Crystal record: BaSrV2O6 (P-6m2)

This crystal was built from BaSrMn2O6 (P-6m2; itself made from BaMnO3 by substitution) by replacing Mn by V.

How was it computed?
PBEsol: plane-wave DFT (VASP), gave the structure
CHGNet 0.3.0: machine-learned potential, relaxed for itself

Computing times, on virtual CPUs of a shared server
Method | k-points | One run
PBEsol (VASP) | 7×7×7 | 3.9 min on 2 CPUs
CHGNet 0.3.0 | n/a | under 1 s on 1 CPU
One run is the wall time to compute the 10-atom cell from scratch, at fixed geometry with those k-points, plus any analysis of its bands, orbitals and charges, which differs between methods.

A machine-learned potential finds that this structure, once disturbed, distorts and gains at least 18 meV per atom. PBEsol often misses the gap of magnetic compounds like this one. The spins were started parallel, and another order may lie lower.

Where are the atoms?
The crystal is hexagonal (P-6m2). Its primitive cell in extended XYZ format, in Å:
10
Lattice="5.6522 0 0 -2.8261 4.8949 0 0 0 4.6576" pbc="T T T"
O 2.826 3.358 2.329
O -1.501 4.13 0
O 1.501 4.13 0
O 1.331 0.768 2.329
O 0 1.53 0
O 4.321 0.768 2.329
V 0 0 1.166
V 0 0 3.492
Sr 2.826 1.632 0
Ba 0 3.263 2.329

What is known of its stability?
At 0 K, CHGNet 0.3.0 finds it unstable, with imaginary vibration at the zone centre (down to 113i cm⁻¹).

What does the calculation predict?
Method | Formation energy (eV/atom) | Spin moment per atom (μB) | Volume per atom (Å³) | Bulk modulus (GPa)
PBEsol | −2.719 | 0.04 | 12.89 | n/a
CHGNet 0.3.0 | n/a | n/a | 14.12 | 65

It has no band gap in PBEsol, and the states at the Fermi level are mainly V d.